Relaxed structures: Ti4MoAl3

One point defect at a time was put into Ti4MoAl3: Mo-on-Al antisite (next to 4 Al, 2 Mo and 6 Ti); Ti-on-Al antisite (next to 3 Al, 2 Mo and 7 Ti); Ti vacancy (next to 2 Al, 2 Mo and 8 Ti). The perfect cell has 32 atoms. Its lattice was held, and the atoms relaxed.

Ti4MoAl3 (Cm), relaxed in r2SCAN+D3(BJ)-ATM:
{"group": "Cm", "cell": {"a": 9.878, "b": 9.153, "c": 2.822, "beta": 92.67}, "sites": [["Al", "2a", 0.0134, 0.5, 0.1277], ["Al", "4b", 0.3589, 0.2554, 0.1417], ["Mo", "2a", 0.2591, 0.5, 0.5443], ["Ti", "2a", 0.0219, 0, 0.1011], ["Ti", "2a", 0.2674, 0, 0.5998], ["Ti", "4b", 0.1102, 0.2548, 0.6718]]}

A neutral Mo-on-Al antisite (next to 4 Al, 2 Mo and 6 Ti) in Ti4MoAl3 (Cm), 32-atom cell, relaxed in r2SCAN:
32
Lattice="-4.3528 -4.5938 -5.9244 -4.3528 4.5938 -5.9244 5.5469 4.5938 -5.3385" pbc="T T T"
Ti -4.629 2.233 -13.517
Mo -1.204 4.594 -12.919
Al -2.313 2.329 -11.871
Ti -4.922 2.201 -10.71
Mo -6.515 0 -10.354
Ti 0.027 2.342 -10.414
Ti 0.027 6.846 -10.414
Ti -1.638 0 -10.316
Mo -1.498 4.594 -10.161
Al -4.155 0 -9.13
Al -2.603 2.356 -9.06
Al 2.346 2.251 -8.751
Al 0.803 4.594 -8.823
Al 2.346 6.937 -8.751
Ti 0.711 0 -8.737
Ti -5.217 -2.26 -7.878
Ti -5.217 2.26 -7.878
Ti -0.277 2.361 -7.593
Ti -1.872 0 -7.468
Mo -1.794 4.594 -7.298
Ti 3.025 4.594 -7.17
Al -4.433 0 -6.294
Al -2.911 -2.362 -6.236
Al -2.911 2.362 -6.236
Mo 0.386 4.594 -6.042
Ti 0.426 0 -5.934
Al 2.04 2.264 -5.947
Ti 5.325 4.594 -5.628
Ti -0.569 2.393 -4.786
Ti -2.153 0 -4.661
Ti 0.14 0 -3.106
Al 1.75 2.238 -3.136

A neutral Mo-on-Al antisite (next to 4 Al, 2 Mo and 6 Ti) in Ti4MoAl3 (Cm), 32-atom cell, relaxed in PBEsol:
32
Lattice="-4.336 -4.5638 -5.8744 -4.336 4.5638 -5.8744 5.5212 4.5638 -5.2904" pbc="T T T"
Ti -4.617 2.23 -13.403
Mo -1.213 4.564 -12.813
Al -2.31 2.309 -11.768
Ti -4.911 2.191 -10.622
Mo -6.487 0 -10.282
Ti 0.013 2.322 -10.327
Ti 0.013 6.805 -10.327
Ti -1.621 0 -10.224
Mo -1.499 4.564 -10.073
Al -4.139 0 -9.049
Al -2.596 2.34 -8.979
Ti 0.703 0 -8.669
Al 2.331 2.236 -8.676
Al 0.799 4.564 -8.737
Al 2.331 6.891 -8.676
Ti -5.209 -2.249 -7.814
Ti -5.209 2.249 -7.814
Ti -0.281 2.334 -7.529
Ti -1.842 0 -7.405
Mo -1.779 4.564 -7.235
Ti 3.03 4.564 -7.105
Al -2.904 -2.344 -6.184
Al -4.418 0 -6.237
Al -2.904 2.344 -6.184
Mo 0.387 4.564 -5.986
Ti 0.422 0 -5.882
Al 2.026 2.255 -5.893
Ti 5.298 4.564 -5.574
Ti -0.575 2.373 -4.747
Ti -2.119 0 -4.617
Ti 0.136 0 -3.068
Al 1.74 2.224 -3.105

A neutral Mo-on-Al antisite (next to 4 Al, 2 Mo and 6 Ti) in Ti4MoAl3 (Cm), 32-atom cell, relaxed in r2SCAN+D3(BJ)-ATM:
32
Lattice="-4.3351 -4.5764 -5.9042 -4.3351 4.5764 -5.9042 5.5252 4.5764 -5.321" pbc="T T T"
Ti -4.609 2.227 -13.472
Mo -1.201 4.576 -12.878
Al -2.302 2.319 -11.83
Ti -4.9 2.196 -10.673
Ti 0.03 2.332 -10.379
Ti 0.03 6.821 -10.379
Mo -6.492 0 -10.322
Ti -1.631 0 -10.281
Mo -1.495 4.576 -10.126
Al -4.138 0 -9.096
Al -2.592 2.343 -9.029
Al 0.801 4.576 -8.793
Ti 0.709 0 -8.71
Al 2.337 2.246 -8.722
Al 2.337 6.907 -8.722
Ti -5.194 -2.252 -7.851
Ti -5.194 2.252 -7.851
Ti -0.274 2.349 -7.568
Ti -1.866 0 -7.443
Mo -1.792 4.576 -7.279
Ti 3.012 4.576 -7.145
Al -4.415 0 -6.272
Al -2.898 -2.349 -6.215
Al -2.898 2.349 -6.215
Mo 0.387 4.576 -6.02
Ti 0.425 0 -5.916
Al 2.033 2.257 -5.926
Ti 5.305 4.576 -5.611
Ti -0.565 2.381 -4.769
Ti -2.146 0 -4.644
Ti 0.139 0 -3.096
Al 1.743 2.234 -3.125

A neutral Ti-on-Al antisite (next to 3 Al, 2 Mo and 7 Ti) in Ti4MoAl3 (Cm), 32-atom cell, relaxed in r2SCAN:
32
Lattice="-4.3528 -4.5938 -5.9244 -4.3528 4.5938 -5.9244 5.5469 4.5938 -5.3385" pbc="T T T"
Ti -4.678 2.248 -13.516
Mo -1.211 4.591 -12.888
Ti -2.247 2.393 -11.903
Ti -4.953 2.231 -10.703
Mo -6.466 -0.009 -10.433
Ti 0 2.348 -10.375
Ti 0.019 6.867 -10.399
Ti -1.587 0.008 -10.263
Mo -1.472 4.612 -10.105
Al -4.164 -0.003 -9.122
Al -2.608 2.334 -9.075
Al 2.329 2.231 -8.762
Al 0.818 4.599 -8.795
Al 2.355 6.917 -8.761
Ti 0.735 -0.043 -8.704
Ti -5.218 -2.263 -7.914
Ti -5.237 2.237 -7.872
Ti -0.306 2.345 -7.576
Ti -1.91 0.009 -7.474
Mo -1.813 4.592 -7.313
Ti 3.09 4.59 -7.216
Al -4.445 -0.002 -6.276
Al -2.924 -2.358 -6.239
Al -2.93 2.369 -6.243
Al 0.504 4.616 -6.003
Ti 0.391 0.01 -5.943
Al 2.028 2.263 -5.936
Ti 5.316 4.621 -5.645
Ti -0.604 2.35 -4.789
Ti -2.164 -0.008 -4.686
Ti 0.148 -0.033 -3.154
Al 1.723 2.248 -3.14

A neutral Ti-on-Al antisite (next to 3 Al, 2 Mo and 7 Ti) in Ti4MoAl3 (Cm), 32-atom cell, relaxed in PBEsol:
32
Lattice="-4.336 -4.5638 -5.8744 -4.336 4.5638 -5.8744 5.5212 4.5638 -5.2904" pbc="T T T"
Ti -4.661 2.24 -13.405
Mo -1.214 4.552 -12.79
Ti -2.246 2.371 -11.801
Ti -4.937 2.221 -10.616
Mo -6.443 -0.008 -10.354
Ti -0.017 2.333 -10.294
Ti 0.006 6.83 -10.311
Ti -1.563 0.01 -10.175
Mo -1.48 4.583 -10.025
Al -4.15 -0.003 -9.035
Al -2.603 2.32 -8.998
Al 2.315 2.218 -8.686
Al 0.808 4.569 -8.714
Al 2.338 6.876 -8.685
Ti 0.725 -0.037 -8.624
Ti -5.208 -2.253 -7.847
Ti -5.227 2.229 -7.81
Ti -0.314 2.323 -7.513
Ti -1.878 0.008 -7.405
Mo -1.809 4.561 -7.256
Ti 3.093 4.559 -7.145
Al -2.913 -2.342 -6.187
Al -4.428 0.001 -6.219
Al -2.919 2.35 -6.19
Ti 0.388 0.004 -5.882
Al 2.019 2.245 -5.888
Al 0.501 4.585 -5.945
Ti 5.299 4.588 -5.588
Ti -0.605 2.324 -4.751
Ti -2.135 -0.008 -4.64
Ti 0.141 -0.03 -3.115
Al 1.715 2.237 -3.11

A neutral Ti-on-Al antisite (next to 3 Al, 2 Mo and 7 Ti) in Ti4MoAl3 (Cm), 32-atom cell, relaxed in r2SCAN+D3(BJ)-ATM:
32
Lattice="-4.3351 -4.5764 -5.9042 -4.3351 4.5764 -5.9042 5.5252 4.5764 -5.321" pbc="T T T"
Ti -4.656 2.24 -13.471
Mo -1.208 4.574 -12.848
Ti -2.238 2.38 -11.861
Ti -4.93 2.223 -10.667
Mo -6.443 -0.01 -10.399
Ti 0.021 6.842 -10.365
Ti 0.003 2.339 -10.34
Ti -1.582 0.008 -10.229
Mo -1.469 4.595 -10.073
Al -4.147 -0.003 -9.09
Al -2.597 2.322 -9.043
Al 0.815 4.581 -8.765
Ti 0.732 -0.042 -8.676
Al 2.321 2.227 -8.732
Al 2.347 6.888 -8.731
Ti -5.194 -2.255 -7.886
Ti -5.214 2.23 -7.846
Ti -0.302 2.335 -7.55
Ti -1.903 0.008 -7.448
Mo -1.809 4.574 -7.29
Ti 3.076 4.573 -7.192
Al -4.427 -0.002 -6.254
Al -2.912 -2.346 -6.217
Al -2.918 2.356 -6.221
Al 0.502 4.597 -5.982
Ti 0.391 0.011 -5.924
Al 2.022 2.258 -5.915
Ti 5.295 4.604 -5.628
Ti -0.599 2.339 -4.773
Ti -2.157 -0.009 -4.67
Ti 0.147 -0.033 -3.145
Al 1.716 2.243 -3.129

A neutral Ti vacancy (next to 2 Al, 2 Mo and 8 Ti) in Ti4MoAl3 (Cm), 32-atom cell, relaxed in r2SCAN:
31
Lattice="-4.3528 -4.5938 -5.9244 -4.3528 4.5938 -5.9244 5.5469 4.5938 -5.3385" pbc="T T T"
Ti -4.621 2.236 -13.535
Mo -1.177 4.594 -12.948
Al -2.309 2.338 -11.869
Ti -4.937 2.236 -10.68
Mo -6.513 0 -10.384
Ti 0.031 2.252 -10.425
Ti 0.031 6.936 -10.425
Ti -1.705 0 -10.314
Mo -1.461 4.594 -10.169
Al -4.172 0 -9.092
Al -2.611 2.353 -9.059
Al 0.801 4.594 -8.861
Al 2.341 2.264 -8.758
Al 2.341 6.923 -8.758
Ti 0.752 0 -8.727
Ti -5.26 -2.243 -7.882
Ti -5.26 2.243 -7.882
Ti -0.268 2.358 -7.61
Ti -1.83 0 -7.481
Mo -1.833 4.594 -7.365
Ti 2.972 4.594 -7.189
Al -4.43 0 -6.27
Al -2.929 -2.389 -6.247
Al -2.929 2.389 -6.247
Al 0.447 4.594 -6.024
Ti 0.439 0 -5.896
Al 2.044 2.256 -5.945
Ti -0.585 2.357 -4.756
Ti -2.109 0 -4.625
Al 1.742 2.24 -3.135
Ti 0.159 0 -3.036

A neutral Ti vacancy (next to 2 Al, 2 Mo and 8 Ti) in Ti4MoAl3 (Cm), 32-atom cell, relaxed in PBEsol:
31
Lattice="-4.336 -4.5638 -5.8744 -4.336 4.5638 -5.8744 5.5212 4.5638 -5.2904" pbc="T T T"
Ti -4.612 2.237 -13.424
Mo -1.193 4.564 -12.843
Al -2.303 2.321 -11.768
Ti -4.933 2.226 -10.604
Mo -6.486 0 -10.306
Ti 0.021 2.227 -10.341
Ti 0.021 6.9 -10.341
Ti -1.669 0 -10.205
Mo -1.456 4.564 -10.088
Al -4.153 0 -9.019
Al -2.608 2.345 -8.987
Al 0.801 4.564 -8.771
Ti 0.726 0 -8.655
Al 2.324 2.248 -8.69
Al 2.324 6.879 -8.69
Ti -5.257 -2.214 -7.83
Ti -5.257 2.214 -7.83
Ti -0.276 2.327 -7.55
Ti -1.816 0 -7.396
Mo -1.788 4.564 -7.324
Ti 3.011 4.564 -7.109
Al -2.936 -2.411 -6.206
Al -4.418 0 -6.209
Al -2.936 2.411 -6.206
Al 0.462 4.564 -5.964
Al 2.033 2.243 -5.893
Ti 0.436 0 -5.821
Ti -0.597 2.337 -4.73
Ti -2.077 0 -4.582
Al 1.728 2.219 -3.113
Ti 0.141 0 -2.931

A neutral Ti vacancy (next to 2 Al, 2 Mo and 8 Ti) in Ti4MoAl3 (Cm), 32-atom cell, relaxed in r2SCAN+D3(BJ)-ATM:
31
Lattice="-4.3351 -4.5764 -5.9042 -4.3351 4.5764 -5.9042 5.5252 4.5764 -5.321" pbc="T T T"
Ti -4.601 2.228 -13.489
Mo -1.173 4.576 -12.905
Al -2.3 2.327 -11.83
Ti -4.916 2.229 -10.645
Mo -6.493 0 -10.353
Ti 0.035 2.238 -10.392
Ti 0.035 6.915 -10.392
Ti -1.697 0 -10.279
Mo -1.458 4.576 -10.137
Al -4.155 0 -9.06
Al -2.6 2.342 -9.029
Al 0.798 4.576 -8.83
Ti 0.749 0 -8.699
Al 2.333 2.259 -8.729
Al 2.333 6.894 -8.729
Ti -5.236 -2.237 -7.854
Ti -5.236 2.237 -7.854
Ti -0.266 2.348 -7.585
Ti -1.825 0 -7.454
Mo -1.83 4.576 -7.34
Ti 2.964 4.576 -7.161
Al -2.917 -2.378 -6.226
Al -4.412 0 -6.247
Al -2.917 2.378 -6.226
Al 0.446 4.576 -6.003
Ti 0.437 0 -5.876
Al 2.036 2.249 -5.925
Ti -0.581 2.348 -4.74
Ti -2.102 0 -4.61
Al 1.735 2.234 -3.125
Ti 0.157 0 -3.022
